Relaxed structures: K3Li3PAs

In K3Li3PAs, one As atom in 4 was replaced by S, Sn or Te. All runs used one cell of 32 atoms, in which the atoms and the lattice relaxed.

S substituting for As in K3Li3PAs (R3m), 1 in 4, relaxed in PBEsol (VASP):
{"group": "R3m", "cell": {"a": 11.738, "c": 21.518}, "sites": [["As", "9b", 0.1672, 0.3343, 0.0812], ["K", "3a", 0, 0, 0.0977], ["K", "3a", 0, 0, 0.497], ["K", "3a", 0, 0, 0.8918], ["K", "9b", 0.1683, 0.3365, 0.4384], ["K", "9b", 0.1696, 0.3392, 0.2333], ["K", "9b", 0.181, 0.3619, 0.8386], ["Li", "9b", 0.0847, 0.1693, 0.6676], ["Li", "9b", 0.1632, 0.0816, 0.3318], ["Li", "18c", 0.0849, 0.4178, 0.6646], ["P", "3a", 0, 0, 0.251], ["P", "9b", 0.0028, 0.5014, 0.2538], ["S", "3a", 0, 0, 0.7403]]}

Sn substituting for As in K3Li3PAs (R3m), 1 in 4, spin-polarized, relaxed in PBEsol (VASP):
{"group": "R3m", "cell": {"a": 11.818, "c": 21.939}, "sites": [["As", "9b", 0.1675, 0.3351, 0.5803], ["K", "3a", 0, 0, 0.4093], ["K", "3a", 0, 0, 0.6072], ["K", "3a", 0, 0, 0.9976], ["K", "9b", 0.0032, 0.5016, 0.3976], ["K", "9b", 0.008, 0.504, 0.0047], ["K", "9b", 0.0093, 0.5047, 0.605], ["Li", "9b", 0.0849, 0.1697, 0.1549], ["Li", "9b", 0.1649, 0.0824, 0.8316], ["Li", "18c", 0.0831, 0.4119, 0.1672], ["P", "3a", 0, 0, 0.7544], ["P", "9b", 0.1717, 0.3434, 0.0853], ["Sn", "3a", 0, 0, 0.2499]]}

Te substituting for As in K3Li3PAs (R3m), 1 in 4, relaxed in PBEsol (VASP):
{"group": "R3m", "cell": {"a": 11.825, "c": 21.797}, "sites": [["As", "9b", 0.1669, 0.3338, 0.58], ["K", "3a", 0, 0, 0.4073], ["K", "3a", 0, 0, 0.6031], ["K", "3a", 0, 0, 0], ["K", "9b", 0.0012, 0.5006, 0.3981], ["K", "9b", 0.0108, 0.5054, 0.6054], ["K", "9b", 0.1714, 0.3429, 0.3371], ["Li", "9b", 0.0873, 0.1746, 0.1613], ["Li", "9b", 0.1641, 0.082, 0.8311], ["Li", "18c", 0.0834, 0.4155, 0.165], ["P", "3a", 0, 0, 0.7523], ["P", "9b", 0.1684, 0.3368, 0.0858], ["Te", "3a", 0, 0, 0.2507]]}
